Relaxed structures: CoPt

In CoPt, every Pt atom was replaced by Si, Pd or Ag. Each began in the structure of CoPt, and the atoms and the lattice relaxed within its symmetry.

CoSi (P4/mmm), spin-polarized, unstable to distortion according to a learned potential, relaxed in PBEsol (GPAW):
{"group": "P4/mmm", "cell": {"a": 2.677, "c": 2.936}, "sites": [["Co", "1a", 0, 0, 0], ["Si", "1d", 0.5, 0.5, 0.5]]}

CoAg (P4/mmm), held on the lattice of CoPt, spin-polarized, relaxed in PBEsol (GPAW):
{"group": "P4/mmm", "cell": {"a": 2.659, "c": 3.672}, "sites": [["Ag", "1d", 0.5, 0.5, 0.5], ["Co", "1a", 0, 0, 0]]}
